Relaxed structures: ZrTe2

In ZrTe2, every Zr atom was replaced by Sn or Hf. Each began in the structure of ZrTe2, and the atoms and the lattice relaxed within its symmetry.

ZrTe2 (R-3m), relaxed in SCAN+rVV10 (VASP):
{"group": "R-3m", "cell": {"a": 3.98, "c": 41.364}, "sites": [["Te", "6c", 0, 0, 0.2084], ["Te", "6c", 0, 0, 0.3723], ["Zr", "6c", 0, 0, 0.0818]]}

ZrTe2 (R-3m), relaxed in optB88-vdW (CP2K):
{"group": "R-3m", "cell": {"a": 4.01, "c": 41.83}, "sites": [["Te", "6c", 0, 0, 0.2084], ["Te", "6c", 0, 0, 0.3727], ["Zr", "6c", 0, 0, 0.0821]]}

SnTe2 (R-3m), relaxed in r2SCAN+D3(BJ) (our DFT code):
{"group": "R-3m", "cell": {"a": 4.183, "c": 37.409}, "sites": [["Sn", "6c", 0, 0, 0.0812], ["Te", "6c", 0, 0, 0.2059], ["Te", "6c", 0, 0, 0.3679]]}

SnTe2 (R-3m), relaxed in HSE06+D3(BJ) (our DFT code):
{"group": "R-3m", "cell": {"a": 4.132, "c": 35.66}, "sites": [["Sn", "6c", 0, 0, 0.0811], ["Te", "6c", 0, 0, 0.2042], ["Te", "6c", 0, 0, 0.366]]}

HfTe2 (R-3m), relaxed in r2SCAN+D3(BJ) (our DFT code) (doubtful):
{"group": "R-3m", "cell": {"a": 3.972, "c": 41.173}, "sites": [["Hf", "6c", 0, 0, 0.0822], ["Te", "6c", 0, 0, 0.2087], ["Te", "6c", 0, 0, 0.3732]]}

HfTe2 (R-3m), relaxed in rVV10 (our DFT code):
{"group": "R-3m", "cell": {"a": 4.009, "c": 41.138}, "sites": [["Hf", "6c", 0, 0, 0.0822], ["Te", "6c", 0, 0, 0.2078], ["Te", "6c", 0, 0, 0.3723]]}

HfTe2 (R-3m), relaxed in SCAN+rVV10 (VASP):
{"group": "R-3m", "cell": {"a": 3.947, "c": 41.394}, "sites": [["Hf", "6c", 0, 0, 0.0819], ["Te", "6c", 0, 0, 0.2091], ["Te", "6c", 0, 0, 0.3731]]}

HfTe2 (R-3m), relaxed in HSE06+D3(BJ) (our DFT code):
{"group": "R-3m", "cell": {"a": 3.883, "c": 39.446}, "sites": [["Hf", "6c", 0, 0, 0.082], ["Te", "6c", 0, 0, 0.2064], ["Te", "6c", 0, 0, 0.3706]]}

HfTe2 (R-3m), relaxed in optB88-vdW (CP2K):
{"group": "R-3m", "cell": {"a": 4.002, "c": 41.584}, "sites": [["Hf", "6c", 0, 0, 0.0821], ["Te", "6c", 0, 0, 0.2088], ["Te", "6c", 0, 0, 0.3731]]}

SnTe2 (R-3m), held on the lattice of ZrTe2, relaxed in r2SCAN+D3(BJ) (our DFT code):
{"group": "R-3m", "cell": {"a": 3.985, "c": 41.094}, "sites": [["Sn", "6c", 0, 0, 0.0828], ["Te", "6c", 0, 0, 0.2067], ["Te", "6c", 0, 0, 0.3722]]}

SnTe2 (R-3m), held on the lattice of ZrTe2, relaxed in rVV10 (our DFT code):
{"group": "R-3m", "cell": {"a": 4.013, "c": 41.123}, "sites": [["Sn", "6c", 0, 0, 0.0827], ["Te", "6c", 0, 0, 0.2036], ["Te", "6c", 0, 0, 0.3691]]}

SnTe2 (R-3m), held on the lattice of ZrTe2, relaxed in SCAN+rVV10 (VASP):
{"group": "R-3m", "cell": {"a": 3.98, "c": 41.37}, "sites": [["Sn", "6c", 0, 0, 0.0831], ["Te", "6c", 0, 0, 0.2063], ["Te", "6c", 0, 0, 0.3723]]}

SnTe2 (R-3m), held on the lattice of ZrTe2, relaxed in HSE06+D3(BJ) (our DFT code):
{"group": "R-3m", "cell": {"a": 3.875, "c": 39.33}, "sites": [["Sn", "6c", 0, 0, 0.083], ["Te", "6c", 0, 0, 0.2041], ["Te", "6c", 0, 0, 0.3698]]}
